Relaxed structures from a DFT study of interstitial Mn in ZnO (P63mc)

They can include metastable forms and reference structures, such as a clean host or a free molecule. Learned potentials proposed many of the starting structures, and made any amorphous part.

A periodic cell (MnO36Zn36, charge +3, atomic moments summing to 3.9 μB), relaxed in r2SCAN:
73
Lattice="9.7064 0 0 4.8532 8.406 0 0 0 10.4233" pbc="T T T"
Zn 3.183 1.825 0.05
Zn 8.092 4.631 0.005
Mn 9.738 0.28 0.939
O 13.203 7.69 1.84
O 4.858 4.671 1.948
O 6.389 7.563 1.895
O 3.237 1.864 2.005
O 6.477 1.875 1.962
O 8.106 4.693 1.964
O 11.358 4.69 1.961
O 9.733 7.499 1.951
O 9.726 1.79 2.114
Zn 4.866 0.957 2.617
Zn 3.264 3.731 2.615
Zn 6.474 3.746 2.583
Zn 9.724 3.742 2.572
Zn 11.293 6.533 2.569
Zn 8.096 6.571 2.554
Zn 4.89 6.436 2.701
Zn 7.965 1.062 2.842
Zn 1.758 0.996 2.857
O 6.468 3.728 4.547
O 8.092 6.577 4.512
O 11.377 6.579 4.501
O 4.864 0.952 4.578
O 3.266 3.725 4.572
O 9.724 3.737 4.556
O 4.872 6.523 4.622
O 8.098 0.949 4.748
O 1.619 0.936 4.769
Zn 8.078 4.693 5.1
Zn 11.366 4.695 5.115
Zn 4.871 4.639 5.249
Zn 9.733 7.487 5.155
Zn 3.295 1.899 5.266
Zn 6.433 1.907 5.27
Zn 9.708 1.928 5.293
Zn 6.494 7.425 5.256
Zn 12.969 7.448 5.253
O 8.023 4.673 7.074
O 11.38 4.675 7.083
O 9.712 7.473 7.124
O 3.217 1.846 7.248
O 6.439 1.853 7.237
O 4.847 4.621 7.216
O 6.464 7.418 7.249
O 12.957 7.411 7.229
O 9.685 1.887 7.375
Zn 1.635 0.87 7.633
Zn 9.7 3.931 7.603
Zn 7.99 0.85 7.729
Zn 8.137 6.503 7.734
Zn 11.287 6.506 7.744
Zn 4.831 0.899 7.836
Zn 3.217 3.723 7.828
Zn 6.477 3.724 7.826
Zn 4.853 6.46 7.82
Zn 9.64 2.073 9.52
O 9.712 3.91 9.624
O 8.208 6.467 9.711
O 11.237 6.462 9.725
O 8.165 0.837 9.848
O 4.812 0.937 9.81
O 3.213 3.667 9.801
O 6.5 3.689 9.799
O 4.864 6.509 9.836
O 1.388 0.847 10.079
Zn 12.817 7.273 10.233
Zn 6.623 7.228 10.269
Zn 6.472 1.823 10.42
Zn 4.853 4.573 10.409
Zn 11.337 4.622 10.422
Zn 9.724 7.489 10.41

A periodic cell (MnO36Zn36, charge +1), relaxed in r2SCAN:
73
Lattice="9.7064 0 0 4.8532 8.406 0 0 0 10.4233" pbc="T T T"
Zn 6.476 1.85 0.027
Zn 3.243 1.861 0.035
Zn 8.057 4.637 0.034
Zn 11.34 4.628 0.01
Zn 4.847 4.676 0.028
Zn 9.692 7.484 0.014
Mn 4.862 8.392 0.795
O 9.751 1.738 1.938
O 6.399 7.533 1.94
O 13.027 7.498 1.898
O 3.272 1.87 2
O 6.488 1.861 1.989
O 11.331 4.648 1.975
O 4.869 4.661 1.99
O 8.096 4.654 1.995
O 9.709 7.46 1.978
Zn 4.874 0.93 2.629
Zn 3.259 3.728 2.63
Zn 6.462 3.715 2.637
Zn 9.716 3.694 2.595
Zn 8.075 6.535 2.6
Zn 11.334 6.523 2.586
Zn 8.04 0.948 2.703
Zn 4.864 6.457 2.711
Zn 1.728 0.973 2.753
O 11.353 6.54 4.543
O 4.869 0.947 4.594
O 8.095 0.921 4.64
O 3.266 3.72 4.596
O 6.452 3.714 4.601
O 9.707 3.692 4.553
O 4.858 6.533 4.646
O 8.063 6.543 4.558
O 1.637 0.93 4.686
Zn 8.086 4.656 5.144
Zn 11.335 4.652 5.138
Zn 9.711 7.471 5.142
Zn 3.271 1.873 5.28
Zn 6.475 1.864 5.276
Zn 9.711 1.857 5.28
Zn 4.86 4.659 5.277
Zn 6.474 7.464 5.287
Zn 12.943 7.461 5.272
O 8.06 4.64 7.117
O 11.338 4.631 7.108
O 9.696 7.478 7.113
O 3.222 1.843 7.258
O 6.487 1.842 7.257
O 9.698 1.849 7.264
O 4.846 4.677 7.258
O 12.924 7.449 7.254
O 6.461 7.456 7.273
Zn 9.699 3.767 7.707
Zn 8.122 6.494 7.711
Zn 11.266 6.484 7.701
Zn 4.851 0.903 7.827
Zn 3.219 3.722 7.827
Zn 6.468 3.724 7.83
Zn 1.609 0.919 7.877
Zn 8.09 0.904 7.877
Zn 4.836 6.533 7.877
O 9.687 3.871 9.693
O 8.207 6.434 9.696
O 11.157 6.426 9.681
O 4.858 0.922 9.809
O 3.242 3.725 9.808
O 6.457 3.719 9.815
O 8.173 0.843 9.928
O 1.555 0.881 9.923
O 4.823 6.648 9.93
Zn 9.716 2.134 10.298
Zn 6.718 7.328 10.3
Zn 12.657 7.308 10.3

A periodic cell (MnO36Zn36, charge +1, atomic moments summing to 4.2 μB), relaxed in r2SCAN:
73
Lattice="9.7064 0 0 4.8532 8.406 0 0 0 10.4233" pbc="T T T"
Zn 8.08 4.662 0.013
Zn 11.348 4.661 0.015
Zn 9.714 7.495 0.013
Mn 0.016 0.007 1.044
O 9.713 1.822 1.942
O 6.442 7.495 1.947
O 12.987 7.494 1.943
O 3.256 1.878 1.964
O 6.461 1.875 1.965
O 4.858 4.653 1.964
O 8.088 4.665 1.976
O 11.331 4.667 1.977
O 9.711 7.474 1.975
Zn 4.856 0.936 2.616
Zn 3.244 3.733 2.618
Zn 6.467 3.731 2.619
Zn 9.709 3.735 2.593
Zn 8.095 6.533 2.596
Zn 11.323 6.534 2.597
Zn 1.754 1.009 2.772
Zn 7.961 1.001 2.77
Zn 4.856 6.389 2.768
O 4.857 0.953 4.578
O 3.257 3.729 4.58
O 6.458 3.728 4.582
O 9.714 3.714 4.556
O 8.078 6.55 4.558
O 11.353 6.552 4.557
O 1.629 0.936 4.677
O 8.088 0.938 4.678
O 4.861 6.533 4.676
Zn 8.089 4.667 5.146
Zn 11.338 4.67 5.149
Zn 9.717 7.482 5.15
Zn 3.27 1.887 5.268
Zn 6.445 1.886 5.272
Zn 9.714 1.885 5.273
Zn 4.858 4.639 5.274
Zn 6.494 7.465 5.273
Zn 12.939 7.466 5.278
O 8.068 4.655 7.115
O 11.346 4.656 7.118
O 9.708 7.495 7.118
O 3.237 1.868 7.232
O 6.467 1.868 7.237
O 4.853 4.67 7.239
O 9.703 1.87 7.252
O 6.476 7.463 7.251
O 12.936 7.464 7.253
Zn 9.706 3.788 7.708
Zn 8.137 6.506 7.709
Zn 11.275 6.507 7.719
Zn 1.627 0.934 7.811
Zn 4.849 0.918 7.827
Zn 8.073 0.931 7.817
Zn 3.223 3.739 7.826
Zn 6.481 3.74 7.827
Zn 4.851 6.528 7.826
O 9.713 3.877 9.695
O 8.22 6.466 9.695
O 11.208 6.467 9.701
O 1.573 0.902 9.849
O 4.859 0.935 9.802
O 3.242 3.741 9.802
O 6.478 3.739 9.803
O 8.145 0.898 9.855
O 4.861 6.613 9.868
Zn 9.711 2.088 10.165
Zn 6.682 7.361 10.195
Zn 12.746 7.358 10.211
Zn 3.244 1.874 10.417
Zn 6.476 1.872 10.418
Zn 4.862 4.674 10.418

A periodic cell (MnO36Zn36, charge +5), relaxed in r2SCAN:
73
Lattice="9.7064 0 0 4.8532 8.406 0 0 0 10.4233" pbc="T T T"
Zn 3.159 1.865 0.071
Zn 4.799 4.731 0.075
Mn 5.312 8.111 1.214
O 9.768 1.426 1.893
O 13.298 7.591 1.913
O 3.214 1.864 2.026
O 6.45 1.881 1.951
O 4.846 4.671 2.032
O 8.086 4.665 1.963
O 11.356 4.682 1.97
O 9.726 7.487 1.965
O 6.404 7.471 2.23
Zn 4.86 0.954 2.622
Zn 3.241 3.725 2.631
Zn 6.47 3.721 2.619
Zn 9.721 3.913 2.63
Zn 8.209 6.483 2.632
Zn 11.291 6.526 2.579
Zn 7.965 1.009 2.71
Zn 1.726 1.274 2.998
Zn 4.613 6.241 3.024
O 9.733 3.718 4.534
O 11.373 6.543 4.507
O 4.845 0.955 4.574
O 8.048 0.975 4.626
O 3.23 3.739 4.591
O 6.461 3.746 4.573
O 8.11 6.527 4.576
O 1.6 0.952 4.852
O 4.824 6.541 4.873
Zn 8.085 4.628 5.188
Zn 11.341 4.685 5.232
Zn 6.54 7.43 5.231
Zn 9.756 7.502 5.158
Zn 3.34 1.926 5.316
Zn 6.424 1.907 5.274
Zn 9.6 1.928 5.295
Zn 4.86 4.539 5.312
Zn 12.84 7.562 5.292
O 8.071 4.59 7.139
O 9.761 7.52 7.114
O 6.404 1.903 7.227
O 11.321 4.677 7.191
O 3.224 1.886 7.28
O 9.643 1.884 7.274
O 4.821 4.637 7.276
O 12.893 7.529 7.272
Zn 1.581 0.988 7.422
Zn 4.763 6.51 7.386
O 6.491 7.438 7.36
Zn 8.313 6.408 7.646
Zn 7.993 0.995 7.847
Zn 9.711 3.774 7.82
Zn 11.292 6.523 7.819
Zn 4.837 0.925 7.862
Zn 3.19 3.745 7.911
Zn 6.462 3.741 7.878
Zn 6.577 7.37 9.4
O 8.199 6.47 9.649
O 4.734 0.949 9.829
O 7.996 1.003 9.834
O 6.389 3.831 9.841
O 9.694 3.789 9.8
O 11.267 6.526 9.797
O 3.22 3.731 9.879
O 1.392 0.665 10.327
Zn 9.579 2.004 10.311
O 4.931 6.836 10.318
Zn 12.741 7.544 10.297
Zn 6.338 1.942 10.408
Zn 8.046 4.688 10.41
Zn 11.313 4.681 10.42
Zn 9.661 7.497 10.412

A periodic cell (MnO36Zn36, charge +5, atomic moments summing to 3.9 μB), relaxed in r2SCAN:
73
Lattice="9.7064 0 0 4.8532 8.406 0 0 0 10.4233" pbc="T T T"
Zn 6.385 1.919 0.008
Zn 8.042 4.704 0.022
Zn 11.329 4.671 0.013
Zn 9.653 7.499 0.018
Zn 3.187 1.86 0.11
Zn 4.83 4.721 0.112
Mn 5.112 8.248 1.068
O 9.745 1.581 1.942
O 13.187 7.569 1.946
O 6.453 1.878 1.971
O 8.081 4.662 1.985
O 11.33 4.666 1.978
O 9.711 7.476 1.982
O 3.228 1.866 2.068
O 4.844 4.678 2.069
O 6.3 7.563 2.236
Zn 4.863 0.941 2.627
Zn 3.23 3.734 2.637
Zn 6.46 3.72 2.623
Zn 9.713 3.794 2.603
Zn 8.092 6.54 2.561
Zn 11.316 6.528 2.572
Zn 7.965 1.006 2.74
Zn 1.746 1.082 2.957
Zn 4.78 6.349 2.971
O 9.719 3.717 4.541
O 8.085 6.54 4.542
O 11.354 6.537 4.522
O 4.868 0.956 4.59
O 3.231 3.739 4.604
O 6.461 3.718 4.589
O 8.059 0.957 4.662
O 1.616 0.951 4.875
O 4.831 6.529 4.888
Zn 8.084 4.65 5.134
Zn 9.731 7.485 5.123
Zn 11.329 4.675 5.2
Zn 6.528 7.434 5.239
Zn 3.33 1.919 5.283
Zn 6.439 1.885 5.304
Zn 9.626 1.921 5.276
Zn 4.854 4.555 5.284
Zn 12.848 7.523 5.28
O 8.066 4.603 7.101
O 9.74 7.51 7.094
O 11.335 4.658 7.168
O 3.264 1.892 7.265
O 6.449 1.881 7.265
O 9.655 1.884 7.272
O 4.841 4.634 7.266
O 12.896 7.514 7.28
Zn 1.613 1.01 7.439
Zn 4.777 6.508 7.435
O 6.491 7.456 7.393
Zn 8.282 6.415 7.665
Zn 9.706 3.78 7.781
Zn 11.277 6.512 7.772
Zn 4.852 0.91 7.87
Zn 8.04 0.967 7.893
Zn 3.21 3.743 7.912
Zn 6.475 3.738 7.876
Zn 6.585 7.402 9.453
O 8.192 6.474 9.659
O 4.776 0.948 9.833
O 6.418 3.802 9.838
O 9.685 3.848 9.754
O 11.213 6.498 9.75
O 8.081 0.945 9.903
O 3.24 3.732 9.878
O 1.427 0.75 10.276
Zn 9.614 2.086 10.307
O 4.903 6.793 10.268
Zn 12.697 7.455 10.295

A periodic cell (MnO36Zn36, charge +2, atomic moments summing to 4.8 μB), relaxed in r2SCAN:
73
Lattice="9.7064 0 0 4.8532 8.406 0 0 0 10.4233" pbc="T T T"
Zn 3.222 1.823 0.004
Zn 6.512 1.815 0.001
Zn 8.095 4.632 0.013
Zn 11.33 4.627 0.008
Mn 9.694 0.389 0.961
O 4.857 4.664 1.949
O 6.389 7.577 1.916
O 13.016 7.569 1.907
O 3.234 1.865 1.973
O 6.476 1.864 1.97
O 8.085 4.697 1.971
O 11.33 4.697 1.966
O 9.702 7.488 1.957
O 9.706 1.848 2.266
Zn 4.853 0.943 2.604
Zn 3.239 3.739 2.58
Zn 6.468 3.736 2.585
Zn 9.709 3.777 2.615
Zn 4.848 6.466 2.648
Zn 8.064 6.578 2.557
Zn 11.336 6.577 2.554
Zn 1.747 1.011 2.851
Zn 7.952 1.008 2.854
O 3.256 3.723 4.546
O 8.074 6.568 4.521
O 11.35 6.569 4.519
O 4.864 0.946 4.571
O 6.459 3.717 4.551
O 9.709 3.75 4.61
O 4.857 6.524 4.589
O 1.638 0.937 4.768
O 8.093 0.933 4.768
Zn 8.056 4.694 5.117
Zn 11.362 4.694 5.116
Zn 4.858 4.646 5.216
Zn 6.473 7.431 5.245
Zn 9.713 7.475 5.151
Zn 3.3 1.901 5.265
Zn 6.433 1.895 5.268
Zn 9.72 1.914 5.284
Zn 12.951 7.429 5.253
O 8.027 4.676 7.093
O 11.387 4.676 7.091
O 9.71 7.467 7.128
O 3.258 1.857 7.231
O 6.459 1.853 7.233
O 4.854 4.622 7.187
O 6.464 7.408 7.22
O 12.956 7.41 7.228
O 9.711 1.882 7.352
Zn 9.707 3.911 7.598
Zn 1.697 0.852 7.725
Zn 8.022 0.856 7.732
Zn 4.855 0.895 7.836
Zn 3.229 3.725 7.827
Zn 6.474 3.723 7.826
Zn 4.858 6.462 7.817
Zn 8.127 6.51 7.756
Zn 11.291 6.51 7.754
Zn 9.729 2.043 9.496
O 9.709 3.889 9.631
O 8.172 6.472 9.731
O 11.243 6.47 9.729
O 8.183 0.848 9.827
O 1.559 0.855 9.816
O 4.864 0.923 9.806
O 3.222 3.689 9.799
O 6.507 3.68 9.797
O 4.865 6.487 9.816
Zn 6.59 7.294 10.3
Zn 12.837 7.266 10.284
Zn 4.871 4.578 10.408
Zn 9.71 7.474 10.42

A periodic cell (MnO36Zn36, charge +4, atomic moments summing to 2.9 μB), relaxed in r2SCAN:
73
Lattice="9.7064 0 0 4.8532 8.406 0 0 0 10.4233" pbc="T T T"
Zn 8.178 4.721 0.018
Zn 9.661 1.841 0.054
Zn 6.414 7.441 0.052
Zn 12.934 7.468 0.053
Zn 6.584 1.801 0.236
Zn 4.835 4.788 0.212
Zn 3.058 1.782 0.379
O 8.034 4.638 1.935
O 11.332 4.623 1.921
O 9.665 7.506 1.923
O 9.652 1.838 2.011
O 6.41 7.439 2.008
O 12.937 7.473 2.009
O 6.448 1.854 2.146
O 4.824 4.659 2.123
O 3.199 1.851 2.308
Zn 9.676 3.711 2.547
Zn 8.047 6.526 2.543
Zn 11.298 6.526 2.478
Zn 1.473 0.849 2.683
Zn 4.876 0.87 2.723
Zn 8.087 0.89 2.722
Zn 6.462 3.742 2.695
Zn 3.193 3.797 2.727
Zn 4.808 6.55 2.722
O 9.666 3.686 4.518
O 8.011 6.527 4.511
O 11.345 6.545 4.455
O 1.541 0.892 4.667
O 8.056 0.924 4.7
O 6.453 3.742 4.686
O 4.817 6.517 4.699
O 4.85 0.892 4.82
Zn 3.162 1.832 4.815
O 3.198 3.751 4.804
Zn 8.118 4.689 5.141
Zn 11.172 4.739 5.091
Zn 9.683 7.266 5.071
Zn 6.513 1.909 5.223
Zn 9.673 1.876 5.288
Zn 4.883 4.689 5.268
Zn 6.45 7.439 5.281
Zn 12.895 7.451 5.261
Zn 4.772 0.727 7.005
Zn 3.002 3.78 7.145
O 8.186 4.737 7.121
O 11.154 4.748 7.093
O 9.683 7.295 7.077
O 12.901 7.47 7.234
O 9.679 1.835 7.263
O 6.423 7.477 7.256
O 6.237 1.957 7.45
O 4.809 4.468 7.413
O 3.374 1.934 7.606
Zn 6.683 3.892 7.723
Zn 9.687 3.697 7.837
Zn 8.045 6.565 7.834
Zn 8.024 0.922 7.874
Zn 4.795 6.52 7.86
Zn 11.308 6.544 7.861
Zn 1.573 0.911 7.957
Mn 4.713 2.67 8.801
O 6.189 3.567 9.7
O 8.054 0.918 9.828
O 3.416 3.548 9.821
O 9.701 3.707 9.799
O 4.815 6.513 9.816
O 8.057 6.547 9.798
O 11.3 6.526 9.822
O 1.598 0.92 9.914
O 4.792 1.17 9.871
Zn 11.334 4.64 10.38
Zn 9.681 7.502 10.374

A periodic cell (MnO36Zn36, charge +3, atomic moments summing to 3.9 μB), relaxed in r2SCAN:
73
Lattice="9.7064 0 0 4.8532 8.406 0 0 0 10.4233" pbc="T T T"
Zn 9.692 1.924 0.023
Zn 6.502 7.491 0.009
Zn 12.926 7.511 0.041
Zn 9.682 7.567 0.045
Zn 8.034 4.693 0.057
Mn 5.111 2.702 0.936
O 3.547 2.001 1.846
O 4.92 4.479 1.884
O 9.769 1.879 1.983
O 8.108 4.687 2.012
O 11.334 4.697 1.953
O 6.523 7.466 1.972
O 9.73 7.501 2.001
O 12.999 7.454 1.996
O 6.471 1.908 2.146
Zn 1.619 0.894 2.594
Zn 8.133 0.93 2.611
Zn 9.734 3.76 2.615
Zn 4.911 6.497 2.565
Zn 8.14 6.543 2.646
Zn 11.343 6.551 2.615
Zn 3.16 3.818 2.706
Zn 4.939 0.805 2.858
Zn 6.652 3.778 2.868
O 1.703 0.961 4.524
O 4.909 6.514 4.519
O 8.134 0.952 4.599
O 3.24 3.779 4.628
O 9.727 3.784 4.572
O 8.134 6.56 4.607
O 11.326 6.571 4.573
O 4.893 0.964 4.769
O 6.504 3.75 4.785
Zn 9.78 1.913 5.124
Zn 12.985 7.451 5.117
Zn 11.314 4.73 5.247
Zn 6.506 7.489 5.177
Zn 3.244 1.921 5.262
Zn 6.556 1.856 5.312
Zn 4.849 4.71 5.266
Zn 8.168 4.726 5.285
Zn 9.737 7.454 5.301
O 9.765 1.939 7.093
O 12.935 7.433 7.092
O 6.489 7.484 7.145
O 3.205 1.925 7.245
O 11.27 4.733 7.209
O 4.812 4.704 7.261
O 8.077 4.701 7.267
O 9.694 7.515 7.274
O 6.509 1.878 7.408
Zn 8.286 0.851 7.615
Zn 6.444 3.829 7.697
Zn 1.585 0.922 7.754
Zn 4.771 0.955 7.75
Zn 9.7 3.749 7.836
Zn 3.152 3.801 7.788
Zn 4.862 6.61 7.755
Zn 11.33 6.584 7.834
Zn 8.077 6.571 7.861
O 8.276 0.857 9.64
Zn 6.683 1.765 9.559
O 1.526 0.907 9.736
O 4.862 6.685 9.737
O 3.153 3.818 9.796
O 9.631 3.767 9.809
O 8.104 6.555 9.835
O 11.293 6.651 9.81
O 4.851 1.167 9.958
O 6.29 3.633 10.053
Zn 2.97 1.936 10.249
Zn 4.69 4.916 10.235
Zn 11.21 4.78 10.412

A periodic cell (MnO36Zn36, charge +3, atomic moments summing to 3.9 μB), relaxed in r2SCAN:
73
Lattice="9.7064 0 0 4.8532 8.406 0 0 0 10.4233" pbc="T T T"
Zn 3.222 1.815 0.037
Zn 6.495 1.808 0.032
Zn 8.063 4.676 0.005
Zn 11.367 4.676 0.009
Zn 9.72 7.502 0.01
Mn 9.703 0.06 0.905
O 9.709 1.881 1.928
O 6.282 7.592 1.864
O 13.147 7.593 1.862
O 3.235 1.871 1.988
O 6.478 1.869 1.986
O 4.856 4.652 1.961
O 8.067 4.72 1.965
O 11.348 4.719 1.968
O 9.713 7.51 1.971
Zn 4.855 0.973 2.649
Zn 3.239 3.735 2.627
Zn 6.468 3.734 2.625
Zn 9.705 3.812 2.611
Zn 8.09 6.58 2.571
Zn 11.338 6.583 2.565
Zn 1.693 1.066 2.786
Zn 8.015 1.065 2.788
Zn 4.856 6.389 2.77
O 8.058 6.586 4.515
O 11.381 6.585 4.511
O 4.859 0.974 4.605
O 3.252 3.715 4.583
O 6.469 3.713 4.582
O 9.71 3.747 4.563
O 8.115 0.949 4.691
O 1.605 0.955 4.687
O 4.863 6.523 4.678
Zn 8.072 4.699 5.131
Zn 11.354 4.697 5.127
Zn 9.723 7.49 5.122
Zn 3.257 1.881 5.302
Zn 6.465 1.879 5.301
Zn 9.714 1.929 5.315
Zn 4.861 4.616 5.261
Zn 6.484 7.486 5.276
Zn 12.955 7.481 5.287
O 8.05 4.665 7.101
O 11.355 4.659 7.096
O 9.703 7.491 7.09
O 4.855 4.596 7.229
O 3.197 1.826 7.282
O 6.502 1.819 7.282
O 9.707 1.889 7.311
O 6.465 7.464 7.266
O 12.947 7.454 7.286
Zn 9.7 3.828 7.68
Zn 4.863 6.455 7.75
Zn 8.14 6.511 7.69
Zn 11.256 6.503 7.687
Zn 4.845 0.907 7.824
Zn 8.115 0.914 7.848
Zn 3.205 3.716 7.826
Zn 6.498 3.708 7.826
Zn 1.591 0.91 7.858
O 9.714 3.96 9.666
O 8.232 6.48 9.685
O 11.198 6.478 9.685
O 4.853 0.938 9.808
O 3.205 3.667 9.809
O 6.515 3.664 9.81
O 4.872 6.461 9.796
O 1.416 0.814 10.017
O 8.291 0.814 10.011
Zn 12.818 7.22 10.08
Zn 9.713 2.237 10.243
Zn 6.63 7.224 10.158
Zn 4.86 4.541 10.419

A periodic cell (MnO36Zn36, charge +2, atomic moments summing to 4.8 μB), relaxed in r2SCAN:
73
Lattice="9.7064 0 0 4.8532 8.406 0 0 0 10.4233" pbc="T T T"
Zn 6.507 1.881 0.05
Zn 8.088 4.629 0.044
Zn 6.468 7.434 0.045
Zn 9.711 7.434 0.037
Zn 3.241 1.882 0.08
Zn 9.67 1.88 0.055
O 4.878 4.644 1.882
O 11.277 4.647 1.885
O 12.937 7.467 1.898
O 6.474 1.847 2.014
O 9.697 1.843 2.02
O 8.08 4.63 2.009
O 6.465 7.422 2.021
O 9.7 7.422 2.013
O 3.232 1.864 2.095
Zn 3.222 3.827 2.453
Zn 4.8 6.486 2.504
Zn 11.361 6.491 2.505
Zn 1.581 0.88 2.562
Zn 4.887 0.878 2.551
Zn 8.082 0.892 2.61
Zn 6.447 3.718 2.608
Zn 9.707 3.715 2.611
Zn 8.084 6.482 2.599
O 3.23 3.871 4.459
O 4.741 6.447 4.486
O 11.427 6.45 4.488
O 1.679 0.852 4.625
O 4.802 0.856 4.609
O 8.092 0.913 4.583
Zn 3.246 2.042 4.636
O 6.458 3.699 4.582
O 9.714 3.7 4.587
O 8.087 6.545 4.621
Zn 6.303 7.293 5.013
Zn 9.866 7.304 5.017
Zn 6.466 1.833 5.2
Zn 9.716 1.834 5.206
Zn 4.865 4.63 5.219
Zn 8.086 4.622 5.195
Zn 11.31 4.633 5.223
Zn 12.94 7.469 5.206
Mn 3.225 0.14 6.218
O 6.52 7.511 7.128
O 9.642 7.511 7.126
O 6.475 1.859 7.168
O 9.691 1.857 7.174
O 8.081 4.64 7.162
O 4.848 4.664 7.177
O 11.308 4.661 7.181
O 12.934 7.465 7.166
O 3.234 1.823 7.263
Zn 8.077 0.922 7.815
Zn 3.225 3.73 7.805
Zn 6.464 3.721 7.809
Zn 9.687 3.719 7.818
Zn 4.852 6.539 7.775
Zn 11.308 6.536 7.774
Zn 8.079 6.405 7.914
Zn 1.485 1.005 8.007
Zn 4.971 1.008 7.998
O 4.873 6.55 9.737
O 11.304 6.546 9.736
O 8.089 0.942 9.779
O 3.236 3.709 9.783
O 6.488 3.715 9.773
O 9.688 3.714 9.78
O 8.087 6.511 9.835
O 1.616 0.924 9.916
O 4.858 0.922 9.91
Zn 4.871 4.671 10.334
Zn 11.31 4.669 10.337
Zn 12.941 7.468 10.349

A periodic cell (MnO36Zn36, charge +2, atomic moments summing to 4.7 μB), relaxed in r2SCAN:
73
Lattice="9.7064 0 0 4.8532 8.406 0 0 0 10.4233" pbc="T T T"
Mn 11.634 6.549 1.702
O 13.18 7.661 1.763
O 9.712 1.823 1.881
O 6.442 1.851 1.949
O 4.78 4.705 1.946
O 6.419 7.541 1.873
O 3.264 1.851 1.96
O 11.218 4.631 1.963
O 8.024 4.665 1.951
O 9.724 7.326 2.023
Zn 7.891 6.551 2.448
Zn 9.581 3.6 2.46
Zn 6.374 3.719 2.547
Zn 4.854 0.869 2.581
Zn 1.625 0.968 2.558
Zn 8.073 0.989 2.586
Zn 3.197 3.712 2.587
Zn 4.869 6.558 2.574
Zn 10.046 5.862 3.532
O 1.646 0.981 4.524
O 4.875 0.951 4.548
O 8.125 0.993 4.545
O 6.473 3.769 4.512
O 9.753 3.928 4.472
O 8.241 6.548 4.476
O 4.893 6.591 4.534
O 3.248 3.754 4.552
O 11.305 6.537 4.807
Zn 9.753 1.952 5.121
Zn 4.869 4.71 5.148
Zn 6.536 7.517 5.128
Zn 3.269 1.89 5.187
Zn 6.485 1.915 5.159
Zn 8.03 4.678 5.219
Zn 12.974 7.522 5.176
Zn 11.464 4.627 5.407
Zn 9.74 7.649 5.428
O 6.453 1.893 7.122
O 9.733 1.923 7.079
O 4.848 4.675 7.113
O 6.52 7.495 7.089
O 3.263 1.879 7.154
O 8.071 4.69 7.158
O 12.963 7.501 7.174
O 11.339 4.676 7.332
O 9.723 7.486 7.344
Zn 1.623 0.96 7.728
Zn 8.1 1 7.679
Zn 4.901 6.543 7.684
Zn 4.869 0.993 7.85
Zn 3.294 3.717 7.827
Zn 6.447 3.744 7.78
Zn 9.664 3.742 7.794
Zn 8.064 6.536 7.823
Zn 11.382 6.567 7.856
O 1.629 0.968 9.705
O 8.083 1.035 9.653
O 4.92 6.518 9.662
O 4.868 0.936 9.819
O 3.259 3.72 9.798
O 6.44 3.743 9.752
O 9.649 3.745 9.767
O 8.079 6.536 9.798
O 11.388 6.55 9.937
Zn 13.135 7.614 10.157
Zn 9.717 1.865 10.335
Zn 11.304 4.553 10.276
Zn 6.465 7.522 10.325
Zn 9.659 7.491 10.344
Zn 3.24 1.855 10.415
Zn 6.486 1.892 10.401
Zn 4.854 4.7 10.396
Zn 8.036 4.667 10.383
